SrBa2YTe4 (P2/m)

SrBa2YTe4 was modelled from SrCa2YTe4 (P2/m) by replacing Ca by Ba.

r2SCAN: meta-GGA DFT (our DFT code), gave the structure
PBEsol: plane-wave DFT (our DFT code), relaxed for itself
MACE-MPA-0: machine-learned potential, relaxed for itself
BEEF-vdW: plane-wave DFT (VASP), relaxed for itself

Computing times, on virtual CPUs of a shared AMD EPYC server
Method | k-points | One run
r2SCAN (our DFT code) | 5×8×5 | 2.1 min on 1 CPU
PBEsol (our DFT code) | 5×8×5 | 84 s on 1 CPU
BEEF-vdW (VASP) | 5×8×5 | not given
r2SCAN+SOC (our DFT code) | 5×8×5 | 74 s on 4 CPUs
HSE06 (our DFT code) | 4×7×4 | 60 s on 6 CPUs
MACE-MPA-0 | n/a | under 1 s on 1 CPU
One run is the wall time to compute the 8-atom cell from scratch, at fixed geometry with those k-points, plus any analysis of its bands, orbitals and charges, which differs between methods.

BEEF-vdW is a GGA with nonlocal correlation for dispersion forces, fitted with surface chemistry in mind. The density of states is a broadened average over interpolated bands, and can be 20% or more from the value at the Fermi level itself.

The crystal is monoclinic, P2/m (No. 10), with a = 8.190 Å, b = 4.704 Å, c = 8.292 Å, β = 109.0°. Its sites are Ba 1f (0, 1/2, 1/2), 1g (1/2, 0, 1/2); Sr 1a (0, 0, 0); Y 1e (1/2, 1/2, 0); Te 2m (0.730, 0, 0.221), 2n (0.255, 1/2, 0.227).

At 0 K, PBEsol finds no imaginary vibration at the zone centre.

Property | r2SCAN | PBEsol | MACE-MPA-0 | BEEF-vdW
Formation energy (eV/atom) | −1.929 | −1.660 | −1.660 | −1.663
Volume per atom (Å³) | 37.76 | 35.94 | 37.99 | 38.60
Bulk modulus (GPa) | 39 | 41 | 36 | n/a
Density of states at E_F (states/eV per atom) | 0.31 | 0.30 | n/a | 0.34
Shear modulus (GPa) | 23 | 23 | 22 | n/a
Debye temperature from elasticity (K) | 205 | 202 | 200 | n/a
Highest phonon at Γ (cm⁻¹) | n/a | 147 | 126 | n/a

It has no band gap in r2SCAN. It has none in HSE06 either.